Zn2AuAl (P4/mmm)

This crystal was built from Pd2AuAl (P4/mmm) by replacing Pd by Ag, then replacing Ag by Zn.

PBEsol: plane-wave DFT (VASP), gave the structure
MACE-MPA-0: machine-learned potential, relaxed for itself
LDA: plane-wave DFT (Quantum ESPRESSO), relaxed for itself

Computing times, on virtual CPUs of a shared Intel Xeon server
Method | k-points | One run
PBEsol (VASP) | 12×12×5 | not given
LDA (Quantum ESPRESSO) | 12×12×5 | 86 s on 2 CPUs
r2SCAN (VASP) | 12×12×5 | not given
MS1 (VASP) | 12×12×5 | not given
MACE-MPA-0 | n/a | under 1 s on 1 CPU
One run is the wall time to compute the 4-atom cell from scratch, at fixed geometry with those k-points, plus any analysis of its bands, orbitals and charges, which differs between methods.

The Fermi velocity is from interpolated bands, which at times puts it 10 to 20% too low. The density of states is a broadened average over interpolated bands, and can be 20% or more from the value at the Fermi level itself.

The crystal is tetragonal (P4/mmm). Its primitive cell in extended XYZ format, in Å:
4
Lattice="2.801 0 0 0 2.801 0 0 0 7.819" pbc="T T T"
Al 1.4 1.4 3.91
Zn 0 0 1.978
Zn 0 0 5.841
Au 1.4 1.4 0

Property | Method and value
Formation energy (eV/atom) | PBEsol gives −0.073, MACE-MPA-0 gives −0.069
Volume per atom (Å³) | PBEsol gives 15.34, MACE-MPA-0 gives 16.00, LDA gives 14.84
Bulk modulus (GPa) | PBEsol gives 107, MACE-MPA-0 gives 79
Density of states at E_F (states/eV per atom) | PBEsol gives 0.29, LDA gives 0.28
Shear modulus (GPa) | PBEsol gives 16, MACE-MPA-0 gives 14
Highest phonon at Γ (cm⁻¹) | PBEsol gives 240, MACE-MPA-0 gives 203
Mean Fermi velocity (10⁵ m/s) | PBEsol gives 10.9, LDA gives 11.0

It has no band gap in PBEsol. With 16×16×6 k-points in place of 12×12×5, PBEsol gives a density of states at E_F of 0.32 states/eV per atom.

At 0 K, PBEsol finds no imaginary vibration at the zone centre.